Crystal record: La2CoSiGe (Cm)

This crystal was derived from La2CoGe2 (C2/m) by replacing 50% of the Ge by Si in an ordered pattern.

How was it computed?
r2SCAN: meta-GGA DFT (VASP), gave the structure
PBEsol: plane-wave DFT (Quantum ESPRESSO), relaxed for itself
PET-OMat-S: machine-learned potential, relaxed for itself

Computing times, on virtual CPUs of a shared Intel Xeon server
Method | k-points | One run
r2SCAN (VASP) | 8×8×3 | not given
PBEsol (Quantum ESPRESSO) | 8×8×3 | 6.9 min on 8 CPUs
PET-OMat-S | n/a | under 1 s on 1 CPU
One run is the wall time to compute the 10-atom cell from scratch, at fixed geometry with those k-points, plus any analysis of its bands, orbitals and charges, which differs between methods.

The properties listed below are for a state with no moment on Co. The density of states is a broadened average over interpolated bands, and can be 20% or more from the value at the Fermi level itself.

What does the calculation predict?
Property | Method and value
Formation energy (eV/atom) | r2SCAN gives −0.659, PBEsol gives −0.657, PET-OMat-S gives −0.655
Volume per atom (Å³) | r2SCAN gives 22.75, PBEsol gives 21.86, PET-OMat-S gives 22.79
Bulk modulus (GPa) | PET-OMat-S gives 73
Density of states within 0.4 eV of E_F (states/eV per atom) | r2SCAN gives 0.75, PBEsol gives 0.84

It has no band gap in r2SCAN, and the states at the Fermi level are mainly Co d and La d. r2SCAN in the program GPAW has no result, as it didn't converge within the allowed steps.

What is known of its stability?
At 0 K, PET-OMat-S finds no imaginary vibration in a supercell of 40 atoms.

Where are the atoms?
data_La2CoSiGe
_symmetry_space_group_name_H-M 'Cm'
_symmetry_Int_Tables_number 8
_cell_length_a 11.163
_cell_length_b 4.182
_cell_length_c 10.976
_cell_angle_alpha 90
_cell_angle_beta 117.4
_cell_angle_gamma 90
loop_
_atom_site_label
_atom_site_fract_x
_atom_site_fract_y
_atom_site_fract_z
Co1 0.5401 0 0.8075
Co2 0.4549 0 0.2029
Ge1 0.962 0 0.0877
Si1 0.0402 0 0.9072
Ge2 0.6043 0 0.62
Si2 0.3962 0 0.3802
La1 0.893 0 0.6026
La2 0.1044 0 0.394
La3 0.711 0 0.1414
La4 0.2938 0 0.8565